Crystal record: Ti6RuTeSe (P-62c)

Ti6RuTeSe was modelled from Zr6RuTe2 (P-62m) by replacing 50% of the Te by Se in an ordered pattern, then replacing Zr by Ti, then rearranging the Se and Te atoms into a pattern of space group P-62c.

Structure relaxed by r2SCAN in our DFT code. Also run on that structure: the hybrid HSE06 (our DFT code). Relaxed separately: PBEsol (our DFT code) and the machine-learned potential PET-OMat-S.

Computing times, on virtual CPUs of a shared AMD EPYC server
Method | k-points | One run
r2SCAN (our DFT code) | 4×5×5 | 2.1 min on 1 CPU
r2SCAN (GPAW) | 4×5×5 | not given
PBEsol (our DFT code) | 4×5×5 | 62 s on 1 CPU
MS-B86bl (VASP) | 4×5×5 | not given
r2SCAN+SOC (our DFT code) | 4×5×5 | 3.7 min on 4 CPUs
HSE06 (our DFT code) | 4×5×5 | 4.4 min on 8 CPUs
PET-OMat-S | n/a | 1 s on 1 CPU
One run is the wall time to compute the 18-atom cell from scratch, at fixed geometry with those k-points, plus any analysis of its bands, orbitals and charges, which differs between methods.

HSE06 tends to make a metal's bands too wide and its moments too large, so a GGA is often nearer to measurement. The density of states is a broadened average over interpolated bands, and can be 20% or more from the value at the Fermi level itself.

data_Ti6RuTeSe
_symmetry_space_group_name_H-M 'P-62c'
_symmetry_Int_Tables_number 190
_cell_length_a 7.197
_cell_length_b 7.197
_cell_length_c 6.811
_cell_angle_alpha 90
_cell_angle_beta 90
_cell_angle_gamma 120
loop_
_atom_site_label
_atom_site_fract_x
_atom_site_fract_y
_atom_site_fract_z
Ti1 0 0.4083 0
Ti2 0.249 0.2569 0.25
Ru1 0 0 0
Se1 0.3333 0.6667 0.25
Te1 0.6667 0.3333 0.25

Property | r2SCAN | HSE06 | PBEsol | PET-OMat-S
Formation energy (eV/atom) | −0.584 | n/a | −0.569 | −0.503
Volume per atom (Å³) | 16.97 | n/a | 16.52 | 17.14
Bulk modulus (GPa) | n/a | n/a | 141 | 127
Density of states within 0.4 eV of E_F (states/eV per atom) | 0.86 | 0.62 | 0.94 | n/a
Shear modulus (GPa) | n/a | n/a | 62 | 48
Debye temperature from elasticity (K) | n/a | n/a | 398 | 355

It has no band gap in r2SCAN, and the states at the Fermi level are mainly Ti d. It has none in HSE06 either.

At 0 K, PBEsol finds it unstable, with imaginary vibration at the zone centre (down to 53i cm⁻¹). In r2SCAN another ordering, of space group P-6, lies 19 meV/atom lower.